Relaxed structures: WAlO4

In WAlO4, every O atom was replaced by S or Se. Each began in the structure of WAlO4, and the atoms and the lattice relaxed within its symmetry.

WAlO4 (Cmmm), relaxed in vdW-DF-cx (VASP):
{"group": "Cmmm", "cell": {"a": 6.363, "b": 6.66, "c": 2.832}, "sites": [["Al", "2a", 0, 0, 0], ["O", "4h", 0.1992, 0, 0.5], ["O", "4i", 0, 0.2848, 0], ["W", "2c", 0, 0.5, 0.5]]}

WAlO4 (Cmmm), relaxed in SCAN (VASP):
{"group": "Cmmm", "cell": {"a": 6.32, "b": 6.629, "c": 2.815}, "sites": [["Al", "2a", 0, 0, 0], ["O", "4h", 0.199, 0, 0.5], ["O", "4i", 0, 0.2847, 0], ["W", "2c", 0, 0.5, 0.5]]}

WAlO4 (Cmmm), relaxed in HSE03 (our DFT code):
{"group": "Cmmm", "cell": {"a": 6.322, "b": 6.632, "c": 2.821}, "sites": [["Al", "2a", 0, 0, 0], ["O", "4h", 0.1996, 0, 0.5], ["O", "4i", 0, 0.2866, 0], ["W", "2c", 0, 0.5, 0.5]]}

WAlS4 (Cmmm), unstable to distortion according to a learned potential, relaxed in r2SCAN-L (VASP):
{"group": "Cmmm", "cell": {"a": 7.904, "b": 8.404, "c": 3.428}, "sites": [["Al", "2a", 0, 0, 0], ["S", "4h", 0.1962, 0, 0.5], ["S", "4i", 0, 0.3012, 0], ["W", "2c", 0, 0.5, 0.5]]}

WAlSe4 (Cmmm), unstable to distortion according to a learned potential, relaxed in vdW-DF-cx (VASP):
{"group": "Cmmm", "cell": {"a": 8.337, "b": 8.804, "c": 3.607}, "sites": [["Al", "2a", 0, 0, 0], ["Se", "4h", 0.1991, 0, 0.5], ["Se", "4i", 0, 0.2992, 0], ["W", "2c", 0, 0.5, 0.5]]}

WAlSe4 (Cmmm), unstable to distortion according to a learned potential, relaxed in SCAN (VASP):
{"group": "Cmmm", "cell": {"a": 8.319, "b": 8.888, "c": 3.605}, "sites": [["Al", "2a", 0, 0, 0], ["Se", "4h", 0.1969, 0, 0.5], ["Se", "4i", 0, 0.304, 0], ["W", "2c", 0, 0.5, 0.5]]}

WAlSe4 (Cmmm), unstable to distortion according to a learned potential, relaxed in r2SCAN-L (VASP):
{"group": "Cmmm", "cell": {"a": 8.369, "b": 8.945, "c": 3.621}, "sites": [["Al", "2a", 0, 0, 0], ["Se", "4h", 0.1962, 0, 0.5], ["Se", "4i", 0, 0.303, 0], ["W", "2c", 0, 0.5, 0.5]]}

WAlSe4 (Cmmm), unstable to distortion according to a learned potential, relaxed in HSE03 (our DFT code):
{"group": "Cmmm", "cell": {"a": 8.344, "b": 8.962, "c": 3.594}, "sites": [["Al", "2a", 0, 0, 0], ["Se", "4h", 0.1967, 0, 0.5], ["Se", "4i", 0, 0.3047, 0], ["W", "2c", 0, 0.5, 0.5]]}
